Relaxed structures: LaGaO3

In LaGaO3, one La atom in 8 was replaced by Nb or Er. All runs used one cell of 40 atoms, in which the atoms and the lattice relaxed.

Nb substituting for La in LaGaO3 (Pnma), 1 in 8, spin-polarized, relaxed in PBEsol:
40
Lattice="-5.4979 0 -5.491 5.4929 0 -5.486 5.4954 -7.7183 0.0025" pbc="T T T"
O 1.544 -3.574 -9.78
O -1.239 -0.341 -9.467
O 2.842 -5.775 -8.656
La 0.154 -1.93 -8.281
Ga 2.745 -7.713 -8.219
La 5.346 -5.784 -8.189
Ga 2.788 -3.822 -8.218
O 2.522 -1.93 -7.826
O 6.713 -7.401 -6.989
O 1.217 -4.176 -6.991
O 6.723 -4.238 -7.007
O 3.932 -7.448 -6.668
O 9.426 -7.38 -6.669
O 3.93 -4.198 -6.672
O 5.418 -1.93 -6.093
O -0.095 -1.93 -5.965
La 2.564 -5.785 -5.538
La 8.059 -5.793 -5.536
Ga -0.015 -3.832 -5.473
Ga 5.492 -3.827 -5.539
La 2.921 -1.93 -5.505
Ga -0.015 -0.027 -5.473
La -2.584 -1.93 -5.418
O 0.03 -5.762 -5.064
O 5.525 -5.815 -5.061
O -3.949 -0.285 -4.295
O 1.472 -3.44 -4.205
O 1.472 -0.419 -4.205
O 4.258 -3.519 -3.976
O -1.092 -3.373 -3.826
O -1.092 -0.486 -3.826
O 2.844 -5.803 -3.168
Nb 0.411 -1.93 -2.988
La 5.349 -5.793 -2.7
Ga 2.748 -3.865 -2.73
Ga -2.705 -0.037 -2.732
O 2.503 -1.93 -2.305
O 6.725 -7.34 -1.518
O 3.935 -4.129 -1.18
Ga -0.001 -0.032 -0.053

Er substituting for La in LaGaO3 (Pnma), 1 in 8, spin-polarized, relaxed in PBEsol:
40
Lattice="-5.4956 0 -5.4619 5.5094 0 -5.4757 5.5025 -7.7489 -0.0069" pbc="T T T"
O 1.573 -3.574 -9.761
O -1.183 -0.336 -9.41
O 2.845 -5.811 -8.615
La 5.343 -5.811 -8.169
Ga 2.784 -3.859 -8.201
La 0.187 -1.937 -8.222
O 2.62 -1.937 -7.804
O 6.71 -7.442 -7.007
O 1.207 -4.182 -7
O 6.696 -4.183 -7.037
O 9.433 -7.417 -6.652
O 3.944 -7.474 -6.647
O 3.931 -4.206 -6.645
O 5.438 -1.937 -6.043
O -0.055 -1.937 -5.869
La 2.569 -5.816 -5.521
La 8.071 -5.808 -5.528
Ga 5.504 -3.851 -5.509
La 2.928 -1.937 -5.454
Ga 0.006 -3.865 -5.444
La -2.559 -1.937 -5.41
Ga 0.006 -0.009 -5.444
O 0.061 -5.804 -5.067
O 5.564 -5.819 -5.074
O -3.937 -0.3 -4.285
O 1.539 -3.523 -4.246
O 1.539 -0.352 -4.246
O 4.312 -3.539 -3.948
O -1.123 -3.488 -3.842
O -1.123 -0.387 -3.842
O 2.839 -5.813 -3.146
Er 0.293 -1.937 -2.834
La 5.336 -5.812 -2.701
Ga 2.753 -3.865 -2.739
Ga -2.726 -0.016 -2.725
Ga 2.753 -0.009 -2.739
O 2.607 -1.937 -2.331
O 6.689 -7.441 -1.569
O 3.937 -4.15 -1.178
Ga -0.005 -0.024 -0.033
